Relaxed structures: Hf2WVO8

Biaxial strain was applied to Hf2WVO8 in the (100) plane. Positive strain is tensile. Indices refer to the conventional cell of the ordered crystal (Cmmm). The atoms and the rest of the lattice relaxed, so that the only stress is the imposed one.

Hf2WVO8 (Cmmm), spin-polarized, relaxed in r2SCAN:
{"group": "Cmmm", "cell": {"a": 6.71, "b": 6.764, "c": 6.28}, "sites": [["Hf", "4l", 0, 0.5, 0.2556], ["O", "4g", 0.2059, 0.5, 0], ["O", "4h", 0.1967, 0.5, 0.5], ["O", "8n", 0, 0.1904, 0.2276], ["V", "2d", 0, 0, 0.5], ["W", "2a", 0, 0, 0]]}

Hf2WVO8 (Cmmm), spin-polarized, relaxed in PBEsol:
{"group": "Cmmm", "cell": {"a": 6.682, "b": 6.752, "c": 6.223}, "sites": [["Hf", "4l", 0, 0.5, 0.2556], ["O", "4g", 0.2051, 0.5, 0], ["O", "4h", 0.2004, 0.5, 0.5], ["O", "8n", 0, 0.19, 0.2343], ["V", "2d", 0, 0, 0.5], ["W", "2a", 0, 0, 0]]}

Hf2WVO8 (Cmmm), -1% biaxial strain in the (100) plane, spin-polarized, relaxed in r2SCAN:
{"group": "Cmmm", "cell": {"a": 6.696, "b": 6.734, "c": 6.218}, "sites": [["Hf", "4l", 0, 0.5, 0.2556], ["O", "4i", 0, 0.2933, 0], ["O", "4j", 0, 0.3023, 0.5], ["O", "8o", 0.1905, 0, 0.2301], ["V", "2d", 0, 0, 0.5], ["W", "2a", 0, 0, 0]]}

Hf2WVO8 (Cmmm), -1% biaxial strain in the (100) plane, spin-polarized, relaxed in PBEsol:
{"group": "Cmmm", "cell": {"a": 6.684, "b": 6.709, "c": 6.161}, "sites": [["Hf", "4l", 0, 0.5, 0.2556], ["O", "4i", 0, 0.2939, 0], ["O", "4j", 0, 0.2987, 0.5], ["O", "8o", 0.1902, 0, 0.2365], ["V", "2d", 0, 0, 0.5], ["W", "2a", 0, 0, 0]]}

Hf2WVO8 (Cmmm), +1% biaxial strain in the (100) plane, spin-polarized, relaxed in r2SCAN:
{"group": "Cmmm", "cell": {"a": 6.685, "b": 6.831, "c": 6.343}, "sites": [["Hf", "4l", 0, 0.5, 0.2556], ["O", "4g", 0.2052, 0.5, 0], ["O", "4h", 0.1957, 0.5, 0.5], ["O", "8n", 0, 0.1904, 0.2252], ["V", "2d", 0, 0, 0.5], ["W", "2a", 0, 0, 0]]}

Hf2WVO8 (Cmmm), +1% biaxial strain in the (100) plane, spin-polarized, relaxed in PBEsol:
{"group": "Cmmm", "cell": {"a": 6.655, "b": 6.819, "c": 6.286}, "sites": [["Hf", "4l", 0, 0.5, 0.2555], ["O", "4g", 0.2041, 0.5, 0], ["O", "4h", 0.1995, 0.5, 0.5], ["O", "8n", 0, 0.1898, 0.232], ["V", "2d", 0, 0, 0.5], ["W", "2a", 0, 0, 0]]}

Hf2WVO8 (Cmmm), +2% biaxial strain in the (100) plane, spin-polarized, relaxed in r2SCAN:
{"group": "Cmmm", "cell": {"a": 6.661, "b": 6.898, "c": 6.406}, "sites": [["Hf", "4l", 0, 0.5, 0.2555], ["O", "4g", 0.2044, 0.5, 0], ["O", "4h", 0.1947, 0.5, 0.5], ["O", "8n", 0, 0.1902, 0.2227], ["V", "2d", 0, 0, 0.5], ["W", "2a", 0, 0, 0]]}

Hf2WVO8 (Cmmm), +2% biaxial strain in the (100) plane, spin-polarized, relaxed in PBEsol:
{"group": "Cmmm", "cell": {"a": 6.629, "b": 6.886, "c": 6.348}, "sites": [["Hf", "4l", 0, 0.5, 0.2554], ["O", "4g", 0.2031, 0.5, 0], ["O", "4h", 0.1986, 0.5, 0.5], ["O", "8n", 0, 0.1895, 0.2297], ["V", "2d", 0, 0, 0.5], ["W", "2a", 0, 0, 0]]}

Hf2WVO8 (Cmmm), +2% biaxial strain in the (100) plane, other dimensions held, spin-polarized, relaxed in r2SCAN:
{"group": "Cmmm", "cell": {"a": 6.709, "b": 6.898, "c": 6.406}, "sites": [["Hf", "4l", 0, 0.5, 0.2555], ["O", "4g", 0.2051, 0.5, 0], ["O", "4h", 0.194, 0.5, 0.5], ["O", "8n", 0, 0.1902, 0.2224], ["V", "2d", 0, 0, 0.5], ["W", "2a", 0, 0, 0]]}

Hf2WVO8 (Cmmm), +2% biaxial strain in the (100) plane, other dimensions held, spin-polarized, relaxed in PBEsol:
{"group": "Cmmm", "cell": {"a": 6.682, "b": 6.886, "c": 6.348}, "sites": [["Hf", "4l", 0, 0.5, 0.2553], ["O", "4g", 0.2038, 0.5, 0], ["O", "4h", 0.198, 0.5, 0.5], ["O", "8n", 0, 0.1895, 0.2292], ["V", "2d", 0, 0, 0.5], ["W", "2a", 0, 0, 0]]}
